Relaxed structures: WMo3S4Te4

In WMo3S4Te4, every Mo atom was replaced by V, Sn or Hf. Each began in the structure of WMo3S4Te4, and the atoms and the lattice relaxed within its symmetry.

WV3S4Te4 (P-6m2), spin-polarized, relaxed in rev-vdW-DF2 (VASP):
{"group": "P-6m2", "cell": {"a": 3.307, "c": 26.213}, "sites": [["S", "2h", "1/3", "2/3", 0.0585], ["S", "2h", "1/3", "2/3", 0.4452], ["Te", "2g", 0, 0, 0.1837], ["Te", "2g", 0, 0, 0.3268], ["V", "1b", 0, 0, 0.5], ["V", "2h", "1/3", "2/3", 0.2552], ["W", "1a", 0, 0, 0]]}

WSn3S4Te4 (P-6m2), held on the lattice of WMo3S4Te4, relaxed in r2SCAN+D3(BJ) (VASP):
{"group": "P-6m2", "cell": {"a": 3.335, "c": 26.58}, "sites": [["S", "2h", "1/3", "2/3", 0.056], ["S", "2h", "1/3", "2/3", 0.4376], ["Sn", "1b", 0, 0, 0.5], ["Sn", "2h", "1/3", "2/3", 0.2514], ["Te", "2g", 0, 0, 0.1612], ["Te", "2g", 0, 0, 0.3422], ["W", "1a", 0, 0, 0]]}

WSn3S4Te4 (P-6m2), held on the lattice of WMo3S4Te4, relaxed in rev-vdW-DF2 (VASP):
{"group": "P-6m2", "cell": {"a": 3.338, "c": 26.523}, "sites": [["S", "2h", "1/3", "2/3", 0.0566], ["S", "2h", "1/3", "2/3", 0.4348], ["Sn", "1b", 0, 0, 0.5], ["Sn", "2h", "1/3", "2/3", 0.2521], ["Te", "2g", 0, 0, 0.1593], ["Te", "2g", 0, 0, 0.3459], ["W", "1a", 0, 0, 0]]}
